Computed properties of Pd8CuIn2 (C2/m)

The starting structure is a calculated one from the Alexandria database (agm005952060).

How was it computed?
Structure relaxed by r2SCAN in our DFT code. Also run on that structure: the hybrid HSE06 (our DFT code). Relaxed separately: PBEsol (our DFT code) and the machine-learned potential SevenNet-l3i5.

Computing times, on virtual CPUs of a shared AMD EPYC server
Method | k-points | One run
r2SCAN (our DFT code) | 8×8×5 | 2 min on 2 CPUs
r2SCAN (VASP) | 8×8×5 | not given
PBEsol (our DFT code) | 8×8×5 | 83 s on 1 CPU
r2SCAN+SOC (our DFT code) | 8×8×5 | 4.3 min on 6 CPUs
HSE06 (our DFT code) | 8×8×5 | 4.9 min on 12 CPUs
SevenNet-l3i5 | n/a | under 1 s on 1 CPU
One run is the wall time to compute the 11-atom cell from scratch, at fixed geometry with those k-points, plus any analysis of its bands, orbitals and charges, which differs between methods.

HSE06 tends to make a metal's bands too wide and its moments too large, so a GGA is often nearer to measurement. The density of states is a broadened average over interpolated bands, and can be 20% or more from the value at the Fermi level itself.

Where are the atoms?
The crystal is monoclinic (C2/m). Its primitive cell in POSCAR format:
Pd8CuIn2
1.0
6.9776 -2.0487 -0.0087
6.9776 2.0487 -0.0087
-1.8345 0 5.97
Cu Pd In
1 8 2
Direct
0 0 0
0.0931 0.0931 0.4465
0.9069 0.9069 0.5535
0.1718 0.1718 0.9098
0.8282 0.8282 0.0902
0.3592 0.3592 0.8143
0.6408 0.6408 0.1857
0.4621 0.4621 0.269
0.5379 0.5379 0.731
0.2801 0.2801 0.3419
0.7199 0.7199 0.6581

What does the calculation predict?
Property | r2SCAN | HSE06 | PBEsol | SevenNet-l3i5
Formation energy (eV/atom) | −0.338 | n/a | −0.303 | −0.309
Volume per atom (Å³) | 15.51 | n/a | 15.16 | 16.13
Bulk modulus (GPa) | n/a | n/a | 173 | 130
Density of states within 0.4 eV of E_F (states/eV per atom) | 0.56 | 0.32 | 0.67 | n/a
Shear modulus (GPa) | n/a | n/a | 51 | 30
Debye temperature from elasticity (K) | n/a | n/a | 287 | 222

It has no band gap in r2SCAN, and the states at the Fermi level are mainly Pd d. It has none in HSE06 either.

What is known of its stability?
At 0 K, PBEsol finds no imaginary vibration at the zone centre.